BiSb3SeTe5 (Cm)

The starting structure is that of Sb2Te3 (C2/m), with 1/4 of the Sb replaced by Bi and 1/6 of the Te replaced by Se in one ordered arrangement.

Method
The geometry is from PBE+D3(BJ) (420 eV cutoff) under symmetry constraints. Values from the machine-learned potential MACE-MPA-0+D3(BJ) follow a separate relaxation.

Computing times, on virtual CPUs of a shared Intel Xeon (Granite Rapids) server
Method | k-points | One run
PBE+D3(BJ) | 8×8×3 | 4.9 min on 2 CPUs
r2SCAN+D3(BJ)-ATM | 8×8×3 | 1.8 min on 6 CPUs
MACE-MPA-0+D3(BJ) | n/a | under 1 s on 1 CPU
One run is the wall time to compute the 10-atom cell from scratch, at fixed geometry with those k-points, plus any analysis of its bands, orbitals and charges, which differs between methods.

A machine-learned potential finds that this structure, once disturbed, distorts and gains at least 57 meV per atom.

Structure
The crystal is monoclinic (Cm). Its primitive cell in JSON:
{"lattice_angstrom": [[7.5703, -2.1077, 0.0647], [7.5703, 2.1077, 0.0647], [-0.8716, 0.0, 9.5748]], "species": ["Se", "Sb", "Sb", "Sb", "Te", "Te", "Te", "Te", "Te", "Bi"], "fractional": [[0.3583, 0.3583, 0.0168], [0.976, 0.976, 0.2011], [0.0246, 0.0246, 0.7913], [0.2306, 0.2306, 0.1921], [0.8279, 0.8279, 0.3694], [0.1757, 0.1757, 0.6264], [0.4274, 0.4274, 0.6303], [0.5694, 0.5694, 0.3643], [0.6311, 0.6311, 0.9968], [0.7791, 0.7791, 0.8115]]}

Properties
Method | Formation energy (eV/atom) | Volume per atom (Å³)
PBE+D3(BJ) | −0.133 | 30.58
MACE-MPA-0+D3(BJ) | −0.149 | 30.77

It has no band gap in PBE+D3(BJ). r2SCAN+D3(BJ)-ATM in a DFT program disagrees on the band gap, giving 0.49 eV.

Stability
At 0 K, MACE-MPA-0+D3(BJ) finds almost no stiffness against one strain.